Relaxed structures: Cr4Ru

In Cr4Ru, a fraction x of the Ru atoms was replaced by Fe. Every composition used one cell of 15 atoms with 3 of these sites, and the atoms and the lattice relaxed.

Cr12FeRu2 (I4/m), spin-polarized, relaxed in PBEsol (VASP):
{"group": "I4/m", "cell": {"a": 6.357, "c": 8.483}, "sites": [["Cr", "8h", 0.1143, 0.3135, 0.5], ["Cr", "16i", 0.1053, 0.3062, 0.1648], ["Fe", "2a", 0, 0, 0], ["Ru", "4e", 0, 0, 0.3335]]}

Cr12Fe2Ru (I4/m), spin-polarized, relaxed in PBEsol (VASP):
{"group": "I4/m", "cell": {"a": 6.3, "c": 8.47}, "sites": [["Cr", "8h", 0.1021, 0.3001, 0.5], ["Cr", "16i", 0.1097, 0.3088, 0.1682], ["Fe", "4e", 0, 0, 0.3292], ["Ru", "2a", 0, 0, 0]]}
